Zn4As3P5 (P1)

This crystal was modelled from CdP2 (Pna21) by replacing 37.5% of the P by As in an ordered pattern, then replacing Cd by Zn.

Method
The geometry is from HSE06 (VASP, 450 eV cutoff). Values from r2SCAN (VASP) and the machine-learned potential PET-OMat-S+D3(BJ) follow a separate relaxation.

Computing times, on virtual CPUs of a shared Intel Xeon server
Method | k-points | One run
HSE06 (VASP) | 2×3×3 | 5.9 min on 6 CPUs
r2SCAN (VASP) | 3×5×5 | 4.2 min on 4 CPUs
LMBJ (VASP) | 3×5×5 | 39 min on 1 CPU
revM06 (VASP) | 2×3×3 | 3.3 min on 8 CPUs
PET-OMat-S+D3(BJ) | n/a | under 1 s on 1 CPU
One run is the wall time to compute the 12-atom cell from scratch, at fixed geometry with those k-points, plus any analysis of its bands, orbitals and charges, which differs between methods. Semilocal runs correct the energies, forces and stresses of HSE06 (VASP) for a coarse k-mesh, and a single run's time leaves them out.

The formation energy's elemental references include orthorhombic P. The HSE06 k-mesh is coarse, which can put its gap about 0.05 eV off.

Properties
Property | HSE06 | r2SCAN | PET-OMat-S+D3(BJ)
Band gap (eV) | 2.02 | 1.50 | n/a
Formation energy (eV/atom) | −0.267 | −0.269 | −0.121
Volume per atom (Å³) | 21.30 | 20.98 | 20.87
Bulk modulus (GPa) | n/a | n/a | 67
Harmonic-mean electron mass (m_e) | n/a | 0.510 | n/a

In HSE06 the gap is indirect. revM06 typically makes a semiconductor's gap 1.3 eV too wide. The hybrid revM06 in the program VASP disagrees on the band gap, giving 3.32 eV.

Stability
At 0 K, PET-OMat-S+D3(BJ) finds no imaginary vibration in a supercell of 48 atoms.

Structure
The crystal is triclinic (P1). Its primitive cell in POSCAR format:
Zn4As3P5
1.0
9.4723 -0.0341 -0.0036
-0.0184 5.236 0.0012
-0.002 0.0011 5.1547
P As Zn
5 3 4
Direct
0.0029 0.2517 0.8446
0.9971 0.7473 0.3453
0.4967 0.7617 0.3362
0.369 0.0628 0.1672
0.6303 0.9226 0.651
0.5033 0.2429 0.8367
0.1369 0.573 0.6682
0.8635 0.4273 0.1686
0.1462 0.9121 0.0133
0.8534 0.0848 0.5106
0.3548 0.4012 0.4801
0.6459 0.6127 0.9933